Relaxed structures: Ga4P3As

In Ga4P3As, every P atom was replaced by N or Sb. Each began in the structure of Ga4P3As, and the atoms and the lattice relaxed within its symmetry.

Ga4P3As (P3m1), relaxed in N12 (VASP):
{"group": "P3m1", "cell": {"a": 3.858, "c": 12.708}, "sites": [["As", "1a", 0, 0, 0.4364], ["Ga", "1a", 0, 0, 0.244], ["Ga", "1a", 0, 0, 0.7514], ["Ga", "1c", "2/3", "1/3", 0.5061], ["Ga", "1c", "2/3", "1/3", 0.9985], ["P", "1a", 0, 0, 0.937], ["P", "1c", "2/3", "1/3", 0.1838], ["P", "1c", "2/3", "1/3", 0.6908]]}

Ga4P3As (P3m1), relaxed in optB86b-vdW (VASP):
{"group": "P3m1", "cell": {"a": 3.896, "c": 12.862}, "sites": [["As", "1a", 0, 0, 0.4363], ["Ga", "1a", 0, 0, 0.2444], ["Ga", "1a", 0, 0, 0.7519], ["Ga", "1c", "2/3", "1/3", 0.506], ["Ga", "1c", "2/3", "1/3", 0.9983], ["P", "1a", 0, 0, 0.937], ["P", "1c", "2/3", "1/3", 0.1835], ["P", "1c", "2/3", "1/3", 0.6906]]}

Ga4P3As (P3m1), relaxed in MS2 (GPAW):
{"group": "P3m1", "cell": {"a": 3.907, "c": 12.871}, "sites": [["As", "1a", 0, 0, 0.4365], ["Ga", "1a", 0, 0, 0.2452], ["Ga", "1a", 0, 0, 0.7515], ["Ga", "1c", "2/3", "1/3", 0.505], ["Ga", "1c", "2/3", "1/3", 0.9985], ["P", "1a", 0, 0, 0.9371], ["P", "1c", "2/3", "1/3", 0.1841], ["P", "1c", "2/3", "1/3", 0.6902]]}

Ga4N3As (P3m1), relaxed in N12 (VASP):
{"group": "P3m1", "cell": {"a": 3.328, "c": 11.323}, "sites": [["As", "1a", 0, 0, 0.4298], ["Ga", "1a", 0, 0, 0.2107], ["Ga", "1a", 0, 0, 0.764], ["Ga", "1c", "2/3", "1/3", 0.5435], ["Ga", "1c", "2/3", "1/3", 0.988], ["N", "1a", 0, 0, 0.9368], ["N", "1c", "2/3", "1/3", 0.1616], ["N", "1c", "2/3", "1/3", 0.7137]]}

Ga4N3As (P3m1), relaxed in optB86b-vdW (VASP):
{"group": "P3m1", "cell": {"a": 3.366, "c": 11.436}, "sites": [["As", "1a", 0, 0, 0.4297], ["Ga", "1a", 0, 0, 0.2103], ["Ga", "1a", 0, 0, 0.7648], ["Ga", "1c", "2/3", "1/3", 0.5429], ["Ga", "1c", "2/3", "1/3", 0.988], ["N", "1a", 0, 0, 0.9372], ["N", "1c", "2/3", "1/3", 0.1616], ["N", "1c", "2/3", "1/3", 0.7134]]}

Ga4Sb3As (P3m1), relaxed in N12 (VASP):
{"group": "P3m1", "cell": {"a": 4.235, "c": 13.953}, "sites": [["As", "1a", 0, 0, 0.437], ["Ga", "1a", 0, 0, 0.2602], ["Ga", "1a", 0, 0, 0.747], ["Ga", "1c", "2/3", "1/3", 0.0034], ["Ga", "1c", "2/3", "1/3", 0.4897], ["Sb", "1a", 0, 0, 0.9369], ["Sb", "1c", "2/3", "1/3", 0.1931], ["Sb", "1c", "2/3", "1/3", 0.6806]]}

Ga4Sb3As (P3m1), relaxed in optB86b-vdW (VASP):
{"group": "P3m1", "cell": {"a": 4.267, "c": 14.084}, "sites": [["As", "1a", 0, 0, 0.437], ["Ga", "1a", 0, 0, 0.2601], ["Ga", "1a", 0, 0, 0.7472], ["Ga", "1c", "2/3", "1/3", 0.0036], ["Ga", "1c", "2/3", "1/3", 0.4899], ["Sb", "1a", 0, 0, 0.9368], ["Sb", "1c", "2/3", "1/3", 0.1929], ["Sb", "1c", "2/3", "1/3", 0.6806]]}

Ga4Sb3As (P3m1), relaxed in MS2 (GPAW):
{"group": "P3m1", "cell": {"a": 4.234, "c": 13.955}, "sites": [["As", "1a", 0, 0, 0.4372], ["Ga", "1a", 0, 0, 0.2597], ["Ga", "1a", 0, 0, 0.7472], ["Ga", "1c", "2/3", "1/3", 0.0034], ["Ga", "1c", "2/3", "1/3", 0.4901], ["Sb", "1a", 0, 0, 0.9368], ["Sb", "1c", "2/3", "1/3", 0.1928], ["Sb", "1c", "2/3", "1/3", 0.6808]]}

Ga4Sb3As (P3m1), relaxed in HSE06 (our DFT code):
{"group": "P3m1", "cell": {"a": 4.252, "c": 14.013}, "sites": [["As", "1a", 0, 0, 0.4368], ["Ga", "1a", 0, 0, 0.2598], ["Ga", "1a", 0, 0, 0.7472], ["Ga", "1c", "2/3", "1/3", 0.0034], ["Ga", "1c", "2/3", "1/3", 0.4901], ["Sb", "1a", 0, 0, 0.937], ["Sb", "1c", "2/3", "1/3", 0.1929], ["Sb", "1c", "2/3", "1/3", 0.6808]]}
